Relaxed structures: Ca3Zn2Ga

Films of Ca3Zn2Ga were cut with (10-10) or (11-20) faces. Each has the bulk's composition, and bare surfaces. Indices refer to the conventional cell of the ordered crystal (P-3m1). On the cubic axes of the simpler crystal in which Zn and Ga aren't told apart, (10-10) is of the type {211} and (11-20) is of the type {110}. The in-plane lattice was held at the bulk's, and all atoms relaxed.

The (10-10) surface of Ca3Zn2Ga (P-3m1), 13.3 Å film, relaxed in PBEsol (GPAW):
36
Lattice="5.1064 0 0 0 12.5473 0 0 0 24.7964" pbc="T T F"
Ca 0 7.261 6.45
Ca 0 0.876 6.501
Zn 0 4.165 6.827
Ga 0 10.382 6.837
Zn 2.553 6.14 7.88
Ca 2.553 9.341 7.947
Zn 2.553 12.344 7.872
Ca 2.553 3.043 7.966
Ga 0 2.187 9.437
Zn 0 8.505 9.375
Ca 0 5.32 9.501
Ca 0 11.595 9.53
Ca 2.553 1.044 10.921
Zn 2.553 4.142 10.877
Ca 2.553 7.34 10.917
Ga 2.553 10.431 10.899
Zn 0 0 12.398
Ca 0 3.132 12.394
Zn 0 6.274 12.398
Ca 0 9.415 12.403
Ga 2.553 2.116 13.898
Ca 2.553 5.207 13.879
Zn 2.553 8.405 13.92
Ca 2.553 11.503 13.875
Ca 0 0.953 15.266
Ca 0 7.228 15.296
Zn 0 4.042 15.421
Ga 0 10.361 15.36
Ca 2.553 3.206 16.849
Ca 2.553 9.505 16.83
Zn 2.553 0.203 16.924
Zn 2.553 6.407 16.916
Ga 0 2.165 17.959
Zn 0 8.382 17.969
Ca 0 5.286 18.347
Ca 0 11.672 18.296

The (11-20) surface of Ca3Zn2Ga (P-3m1), 7.7 Å film, relaxed in PBEsol (GPAW):
36
Lattice="12.5473 0 0 0 8.8446 0 0 0 18.108" pbc="T T F"
Ca 5.206 1.48 6.438
Ca 11.55 1.457 6.423
Ca 3.106 4.388 6.435
Ca 9.441 4.457 6.435
Ca 0.997 7.388 6.423
Ca 7.341 7.364 6.438
Ga 2.142 1.451 6.538
Ga 10.405 7.394 6.538
Zn 6.274 4.422 6.638
Zn 8.394 1.457 6.652
Zn 0 4.422 6.696
Zn 4.153 7.388 6.652
Zn 0 0 9.054
Zn 6.274 0 9.054
Ca 9.449 0.006 9.054
Ca 1.057 2.898 9.054
Zn 4.152 2.9 9.054
Ca 7.336 2.96 9.054
Ga 10.484 2.98 9.054
Ga 2.063 5.865 9.054
Ca 5.211 5.885 9.054
Zn 8.396 5.945 9.054
Ca 11.49 5.947 9.054
Ca 3.098 8.839 9.054
Zn 0 4.422 11.412
Zn 8.394 1.457 11.456
Zn 6.274 4.422 11.47
Zn 4.153 7.388 11.456
Ga 2.142 1.451 11.57
Ga 10.405 7.394 11.57
Ca 5.206 1.48 11.67
Ca 11.55 1.457 11.685
Ca 3.106 4.388 11.673
Ca 9.441 4.457 11.673
Ca 0.997 7.388 11.685
Ca 7.341 7.364 11.67
